Relaxed structures: Ti2Ru3P2

In Ti2Ru3P2, every Ru atom was replaced by Fe or Os. Each began in the structure of Ti2Ru3P2, and the atoms and the lattice relaxed within its symmetry.

Ti2Ru3P2 (R3m), relaxed in PBEsol+U (VASP):
{"group": "R3m", "cell": {"a": 4.099, "c": 20.069}, "sites": [["P", "3a", 0, 0, 0.2528], ["P", "3a", 0, 0, 0.7413], ["Ru", "3a", 0, 0, 0.1238], ["Ru", "3a", 0, 0, 0.6191], ["Ru", "3a", 0, 0, 0.8736], ["Ti", "3a", 0, 0, 0.0024], ["Ti", "3a", 0, 0, 0.4884]]}

Ti2Ru3P2 (R3m), relaxed in r2SCAN-L (VASP):
{"group": "R3m", "cell": {"a": 4.136, "c": 20.316}, "sites": [["P", "3a", 0, 0, 0.2592], ["P", "3a", 0, 0, 0.7467], ["Ru", "3a", 0, 0, 0.1261], ["Ru", "3a", 0, 0, 0.3809], ["Ru", "3a", 0, 0, 0.8765], ["Ti", "3a", 0, 0, 0.5113], ["Ti", "3a", 0, 0, 0.9978]]}

Ti2Ru3P2 (R3m), relaxed in r2SCAN0+SOC (our DFT code):
{"group": "R3m", "cell": {"a": 4.084, "c": 20.026}, "sites": [["P", "3a", 0, 0, 0.2585], ["P", "3a", 0, 0, 0.7473], ["Ru", "3a", 0, 0, 0.1265], ["Ru", "3a", 0, 0, 0.3809], ["Ru", "3a", 0, 0, 0.8765], ["Ti", "3a", 0, 0, 0.5108], ["Ti", "3a", 0, 0, 0.9981]]}

Ti2Fe3P2 (R3m), relaxed in PBEsol (our DFT code):
{"group": "R3m", "cell": {"a": 3.881, "c": 18.899}, "sites": [["Fe", "3a", 0, 0, 0.1268], ["Fe", "3a", 0, 0, 0.3814], ["Fe", "3a", 0, 0, 0.8753], ["P", "3a", 0, 0, 0.2565], ["P", "3a", 0, 0, 0.7499], ["Ti", "3a", 0, 0, 0.511], ["Ti", "3a", 0, 0, 0.9977]]}

Ti2Fe3P2 (R3m), relaxed in r2SCAN (our DFT code):
{"group": "R3m", "cell": {"a": 3.894, "c": 18.991}, "sites": [["Fe", "3a", 0, 0, 0.1247], ["Fe", "3a", 0, 0, 0.6185], ["Fe", "3a", 0, 0, 0.8732], ["P", "3a", 0, 0, 0.2501], ["P", "3a", 0, 0, 0.7435], ["Ti", "3a", 0, 0, 0.002], ["Ti", "3a", 0, 0, 0.4894]]}

Ti2Fe3P2 (R3m), relaxed in PBEsol+U (VASP):
{"group": "R3m", "cell": {"a": 3.853, "c": 18.783}, "sites": [["Fe", "3a", 0, 0, 0.125], ["Fe", "3a", 0, 0, 0.6183], ["Fe", "3a", 0, 0, 0.8731], ["P", "3a", 0, 0, 0.2505], ["P", "3a", 0, 0, 0.7432], ["Ti", "3a", 0, 0, 0.0021], ["Ti", "3a", 0, 0, 0.4892]]}

Ti2Fe3P2 (R3m), relaxed in r2SCAN-L (VASP):
{"group": "R3m", "cell": {"a": 3.909, "c": 19.054}, "sites": [["Fe", "3a", 0, 0, 0.1267], ["Fe", "3a", 0, 0, 0.3815], ["Fe", "3a", 0, 0, 0.8753], ["P", "3a", 0, 0, 0.2566], ["P", "3a", 0, 0, 0.7497], ["Ti", "3a", 0, 0, 0.5108], ["Ti", "3a", 0, 0, 0.998]]}

Ti2Fe3P2 (R3m), relaxed in r2SCAN0+SOC (our DFT code):
{"group": "R3m", "cell": {"a": 3.853, "c": 18.818}, "sites": [["Fe", "3a", 0, 0, 0.1248], ["Fe", "3a", 0, 0, 0.6182], ["Fe", "3a", 0, 0, 0.8731], ["P", "3a", 0, 0, 0.2508], ["P", "3a", 0, 0, 0.743], ["Ti", "3a", 0, 0, 0.0019], ["Ti", "3a", 0, 0, 0.4895]]}

Ti2Os3P2 (R3m), relaxed in PBEsol (our DFT code):
{"group": "R3m", "cell": {"a": 4.119, "c": 20.431}, "sites": [["Os", "3a", 0, 0, 0.1233], ["Os", "3a", 0, 0, 0.6189], ["Os", "3a", 0, 0, 0.8745], ["P", "3a", 0, 0, 0.2544], ["P", "3a", 0, 0, 0.7392], ["Ti", "3a", 0, 0, 0.0028], ["Ti", "3a", 0, 0, 0.4882]]}

Ti2Os3P2 (R3m), relaxed in r2SCAN (our DFT code):
{"group": "R3m", "cell": {"a": 4.133, "c": 20.556}, "sites": [["Os", "3a", 0, 0, 0.1254], ["Os", "3a", 0, 0, 0.3809], ["Os", "3a", 0, 0, 0.877], ["P", "3a", 0, 0, 0.2608], ["P", "3a", 0, 0, 0.7458], ["Ti", "3a", 0, 0, 0.5112], ["Ti", "3a", 0, 0, 0.9975]]}

Ti2Os3P2 (R3m), relaxed in PBEsol+U (VASP):
{"group": "R3m", "cell": {"a": 4.122, "c": 20.456}, "sites": [["Os", "3a", 0, 0, 0.1256], ["Os", "3a", 0, 0, 0.381], ["Os", "3a", 0, 0, 0.8768], ["P", "3a", 0, 0, 0.2607], ["P", "3a", 0, 0, 0.7456], ["Ti", "3a", 0, 0, 0.5117], ["Ti", "3a", 0, 0, 0.9972]]}

Ti2Os3P2 (R3m), relaxed in r2SCAN-L (VASP):
{"group": "R3m", "cell": {"a": 4.146, "c": 20.772}, "sites": [["Os", "3a", 0, 0, 0.1223], ["Os", "3a", 0, 0, 0.6192], ["Os", "3a", 0, 0, 0.8748], ["P", "3a", 0, 0, 0.2554], ["P", "3a", 0, 0, 0.7384], ["Ti", "3a", 0, 0, 0.0024], ["Ti", "3a", 0, 0, 0.4889]]}

Ti2Os3P2 (R3m), relaxed in r2SCAN0+SOC (our DFT code):
{"group": "R3m", "cell": {"a": 4.108, "c": 20.354}, "sites": [["Os", "3a", 0, 0, 0.123], ["Os", "3a", 0, 0, 0.6191], ["Os", "3a", 0, 0, 0.8742], ["P", "3a", 0, 0, 0.2541], ["P", "3a", 0, 0, 0.7399], ["Ti", "3a", 0, 0, 0.0021], ["Ti", "3a", 0, 0, 0.489]]}

Ti2Fe3P2 (R3m), held on the lattice of Ti2Ru3P2, relaxed in HSE06 (our DFT code):
{"group": "R3m", "cell": {"a": 4.096, "c": 20.083}, "sites": [["Fe", "3a", 0, 0, 0.1262], ["Fe", "3a", 0, 0, 0.384], ["Fe", "3a", 0, 0, 0.8734], ["P", "3a", 0, 0, 0.2552], ["P", "3a", 0, 0, 0.7514], ["Ti", "3a", 0, 0, 0.0002], ["Ti", "3a", 0, 0, 0.5083]]}

Ti2Fe3P2 (R3m), held on the lattice of Ti2Ru3P2, relaxed in PBEsol (our DFT code):
{"group": "R3m", "cell": {"a": 4.099, "c": 20.069}, "sites": [["Fe", "3a", 0, 0, 0.126], ["Fe", "3a", 0, 0, 0.6163], ["Fe", "3a", 0, 0, 0.8734], ["P", "3a", 0, 0, 0.2475], ["P", "3a", 0, 0, 0.7466], ["Ti", "3a", 0, 0, 0.0005], ["Ti", "3a", 0, 0, 0.4912]]}

Ti2Fe3P2 (R3m), held on the lattice of Ti2Ru3P2, relaxed in r2SCAN (our DFT code):
{"group": "R3m", "cell": {"a": 4.117, "c": 20.199}, "sites": [["Fe", "3a", 0, 0, 0.1263], ["Fe", "3a", 0, 0, 0.6158], ["Fe", "3a", 0, 0, 0.8735], ["P", "3a", 0, 0, 0.2477], ["P", "3a", 0, 0, 0.7466], ["Ti", "3a", 0, 0, 0.4916], ["Ti", "3a", 0, 0, 0.9998]]}

Ti2Fe3P2 (R3m), held on the lattice of Ti2Ru3P2, relaxed in PBEsol+U (VASP):
{"group": "R3m", "cell": {"a": 4.099, "c": 20.068}, "sites": [["Fe", "3a", 0, 0, 0.1267], ["Fe", "3a", 0, 0, 0.3843], ["Fe", "3a", 0, 0, 0.8732], ["P", "3a", 0, 0, 0.2542], ["P", "3a", 0, 0, 0.7518], ["Ti", "3a", 0, 0, 0.0001], ["Ti", "3a", 0, 0, 0.5082]]}

Ti2Fe3P2 (R3m), held on the lattice of Ti2Ru3P2, relaxed in r2SCAN-L (VASP):
{"group": "R3m", "cell": {"a": 4.136, "c": 20.317}, "sites": [["Fe", "3a", 0, 0, 0.1261], ["Fe", "3a", 0, 0, 0.3839], ["Fe", "3a", 0, 0, 0.8739], ["P", "3a", 0, 0, 0.2539], ["P", "3a", 0, 0, 0.7522], ["Ti", "3a", 0, 0, 0], ["Ti", "3a", 0, 0, 0.5086]]}

Ti2Fe3P2 (R3m), held on the lattice of Ti2Ru3P2, relaxed in r2SCAN0+SOC (our DFT code):
{"group": "R3m", "cell": {"a": 4.084, "c": 20.026}, "sites": [["Fe", "3a", 0, 0, 0.1266], ["Fe", "3a", 0, 0, 0.616], ["Fe", "3a", 0, 0, 0.8737], ["P", "3a", 0, 0, 0.2487], ["P", "3a", 0, 0, 0.7447], ["Ti", "3a", 0, 0, 0.4919], ["Ti", "3a", 0, 0, 0.9998]]}
